Computed properties of Ge2InTaO6 (P4/mmm)

Ge2InTaO6 was built from Pb2InTaO6 (P4/mmm; itself made from PbTiO3 by substitution) by replacing Pb by Ge.

Our DFT code relaxed the cell in PBE, with our DFT code's soft PAW datasets, plane waves to 420 eV, Gaussian smearing of 0.02 eV. That geometry also served for the hybrid HSE06@PBE (GPAW). A copy was also relaxed with the machine-learned potential MACE-MPA-0.

Computing times, on virtual CPUs of a shared Intel Xeon (Granite Rapids) server
Method | k-points | One run
PBE (our DFT code) | 7×7×3 | 11 s on 1 CPU
r2SCAN+rVV10 (our DFT code) | 7×7×3 | 31 s on 1 CPU
HSE06@PBE (GPAW) | 4×4×2 | not given
MACE-MPA-0 | n/a | under 1 s on 1 CPU
One run is the wall time to compute the 10-atom cell from scratch, at fixed geometry with those k-points, plus any analysis of its bands, orbitals and charges, which differs between methods.

A machine-learned potential finds that this structure, once disturbed, distorts and gains at least 357 meV per atom.

The crystal is tetragonal (P4/mmm). Its primitive cell in JSON:
{"lattice_angstrom": [[4.0582, 0.0, 0.0], [0.0, 4.0582, 0.0], [0.0, 0.0, 8.2241]], "species": ["O", "O", "O", "O", "O", "O", "In", "Ta", "Ge", "Ge"], "fractional": [[0.0, 0.5, 0.0], [0.5, 0.0, 0.0], [0.5, 0.5, 0.7391], [0.0, 0.5, 0.5], [0.5, 0.0, 0.5], [0.5, 0.5, 0.2609], [0.5, 0.5, 0.0], [0.5, 0.5, 0.5], [0.0, 0.0, 0.7942], [0.0, 0.0, 0.2058]]}

Ta has 6 O at 1.97 to 2.03 Å.

Property | PBE | HSE06@PBE | MACE-MPA-0
Band gap (eV) | 0.77 | 2.13 | n/a
Formation energy (eV/atom) | −1.410 | n/a | −1.616
Volume per atom (Å³) | 13.54 | n/a | 13.79
Harmonic-mean electron mass (m_e) | 0.278 | n/a | n/a
Highest TO phonon at Γ (cm⁻¹) | 780 | n/a | 773

In PBE the gap is indirect; the valence edge is mainly O p; the conduction edge is mainly Ge p.

At 0 K, PBE finds it unstable, with imaginary vibration at the zone centre (down to 287i cm⁻¹).